Mg6Au2Pd (P-3m1)

Mg6Au2Pd was modelled from Mg6Rh2Pd (P-3m1) by replacing Rh by Au.

We optimised the atoms and lattice with plane-wave r2SCAN in our DFT code, keeping the symmetry. For comparison we relaxed it with PBEsol (our DFT code), the machine-learned potential MACE-MPA-0 and rMS-RPBEl (VASP).

Computing times, on virtual CPUs of a shared AMD EPYC server
Method | k-points | One run
r2SCAN (our DFT code) | 8×8×4 | 36 s on 1 CPU
PBEsol (our DFT code) | 8×8×4 | 26 s on 1 CPU
r2SCAN+SOC (our DFT code) | 8×8×4 | 47 s on 2 CPUs
rMS-RPBEl (VASP) | 8×8×4 | not given
HSE06 (our DFT code) | 8×8×4 | 39 s on 8 CPUs
MACE-MPA-0 | n/a | under 1 s on 1 CPU
One run is the wall time to compute the 9-atom cell from scratch, at fixed geometry with those k-points, plus any analysis of its bands, orbitals and charges, which differs between methods.

rMS-RPBEl is a regularised meta-GGA “made simple”, meant for molecules on metals. The density of states is a broadened average over interpolated bands, and can be 20% or more from the value at the Fermi level itself.

The crystal is trigonal (P-3m1). Its primitive cell in POSCAR format:
Mg6Au2Pd
1.0
4.6741 0 0
-2.337 4.0479 0
0 0 8.6475
Mg Au Pd
6 2 1
Direct
0 0 0.3011
0 0 0.6989
0.3333 0.6667 0.0869
0.6667 0.3333 0.9131
0.3333 0.6667 0.4381
0.6667 0.3333 0.5619
0.3333 0.6667 0.7568
0.6667 0.3333 0.2432
0 0 0

At 0 K, PBEsol finds an imaginary vibration in a supercell of 162 atoms, which may only come from too few k-points.

Property | Method and value
Formation energy (eV/atom) | r2SCAN gives −0.461, PBEsol gives −0.444, MACE-MPA-0 gives −0.454, rMS-RPBEl gives −0.478
Volume per atom (Å³) | r2SCAN gives 18.18, PBEsol gives 18.02, MACE-MPA-0 gives 18.72, rMS-RPBEl gives 18.67
Bulk modulus (GPa) | PBEsol gives 67, MACE-MPA-0 gives 57
Density of states at E_F (states/eV per atom) | r2SCAN gives 0.29, PBEsol gives 0.30, rMS-RPBEl gives 0.30
Shear modulus (GPa) | PBEsol gives 20, MACE-MPA-0 gives 17
Debye temperature from elasticity (K) | PBEsol gives 225, MACE-MPA-0 gives 209

It has no band gap in r2SCAN. It has none in HSE06 either.